Relaxed structures: Tl2SrPbBr6

In Tl2SrPbBr6, every Sr atom was replaced by Ge, Cd or Sn. Each began in the structure of Tl2SrPbBr6, and the atoms and the lattice relaxed within its symmetry.

Tl2SrPbBr6 (R3), relaxed in BLYP (SIESTA):
{"group": "R3", "cell": {"a": 8.342, "c": 21.354}, "sites": [["Br", "9b", 0.068, 0.3521, 0.2831], ["Br", "9b", 0.0682, 0.7151, 0.7834], ["Pb", "3a", 0, 0, 0.7109], ["Sr", "3a", 0, 0, 0.211], ["Tl", "3a", 0, 0, 0.5005], ["Tl", "3a", 0, 0, 0.9996]]}

Tl2PbGeBr6 (R3), relaxed in PBEsol (our DFT code):
{"group": "R3", "cell": {"a": 7.793, "c": 19.674}, "sites": [["Br", "9b", 0.0259, 0.604, 0.5448], ["Br", "9b", 0.0772, 0.335, 0.3838], ["Ge", "3a", 0, 0, 0.7935], ["Pb", "3a", 0, 0, 0.2918], ["Tl", "3a", 0, 0, 0.0045], ["Tl", "3a", 0, 0, 0.5027]]}

Tl2PbGeBr6 (R3), relaxed in BLYP (SIESTA):
{"group": "R3", "cell": {"a": 8.292, "c": 21.096}, "sites": [["Br", "9b", 0.0742, 0.3516, 0.2863], ["Br", "9b", 0.0887, 0.717, 0.7906], ["Ge", "3a", 0, 0, 0.1944], ["Pb", "3a", 0, 0, 0.7022], ["Tl", "3a", 0, 0, 0.502], ["Tl", "3a", 0, 0, 0.9925]]}

Tl2CdPbBr6 (R3), relaxed in PBEsol (our DFT code):
{"group": "R3", "cell": {"a": 7.8, "c": 19.512}, "sites": [["Br", "9b", 0.0269, 0.6073, 0.5455], ["Br", "9b", 0.0769, 0.3371, 0.3846], ["Cd", "3a", 0, 0, 0.7903], ["Pb", "3a", 0, 0, 0.2895], ["Tl", "3a", 0, 0, 0.0053], ["Tl", "3a", 0, 0, 0.5031]]}

Tl2CdPbBr6 (R3), relaxed in BLYP (SIESTA):
{"group": "R3", "cell": {"a": 8.162, "c": 20.59}, "sites": [["Br", "9b", 0.0267, 0.6066, 0.5461], ["Br", "9b", 0.0739, 0.3345, 0.3858], ["Cd", "3a", 0, 0, 0.7865], ["Pb", "3a", 0, 0, 0.286], ["Tl", "3a", 0, 0, 0.0061], ["Tl", "3a", 0, 0, 0.5041]]}

Tl2SnPbBr6 (R3), relaxed in PBEsol (our DFT code):
{"group": "R3", "cell": {"a": 7.949, "c": 20.167}, "sites": [["Br", "9b", 0.0717, 0.3505, 0.2833], ["Br", "9b", 0.0757, 0.7186, 0.785], ["Pb", "3a", 0, 0, 0.7087], ["Sn", "3a", 0, 0, 0.2079], ["Tl", "3a", 0, 0, 0.5006], ["Tl", "3a", 0, 0, 0.9996]]}

Tl2SnPbBr6 (R3), relaxed in BLYP (SIESTA):
{"group": "R3", "cell": {"a": 8.297, "c": 21.287}, "sites": [["Br", "9b", 0.0134, 0.404, 0.0502], ["Br", "9b", 0.0198, 0.6134, 0.5491], ["Pb", "3a", 0, 0, 0.2892], ["Sn", "3a", 0, 0, 0.7896], ["Tl", "3a", 0, 0, 0.001], ["Tl", "3a", 0, 0, 0.5007]]}

Tl2CdPbBr6 (R3), held on the lattice of Tl2SrPbBr6, relaxed in r2SCAN (our DFT code):
{"group": "R3", "cell": {"a": 8.141, "c": 20.385}, "sites": [["Br", "9b", 0.0248, 0.589, 0.5463], ["Br", "9b", 0.0938, 0.3369, 0.3867], ["Cd", "3a", 0, 0, 0.7898], ["Pb", "3a", 0, 0, 0.2887], ["Tl", "3a", 0, 0, 0.0006], ["Tl", "3a", 0, 0, 0.5002]]}

Tl2CdPbBr6 (R3), held on the lattice of Tl2SrPbBr6, relaxed in PBEsol (our DFT code):
{"group": "R3", "cell": {"a": 8.006, "c": 20.293}, "sites": [["Br", "9b", 0.002, 0.4213, 0.946], ["Br", "9b", 0.0979, 0.7383, 0.7865], ["Cd", "3a", 0, 0, 0.2093], ["Pb", "3a", 0, 0, 0.7101], ["Tl", "3a", 0, 0, 0.0023], ["Tl", "3a", 0, 0, 0.5025]]}

Tl2CdPbBr6 (R3), held on the lattice of Tl2SrPbBr6, relaxed in BLYP (SIESTA):
{"group": "R3", "cell": {"a": 8.343, "c": 21.354}, "sites": [["Br", "9b", 0.0218, 0.5994, 0.5486], ["Br", "9b", 0.0742, 0.3342, 0.3906], ["Cd", "3a", 0, 0, 0.7784], ["Pb", "3a", 0, 0, 0.2814], ["Tl", "3a", 0, 0, 0.5012], ["Tl", "3a", 0, 0, 0.9997]]}
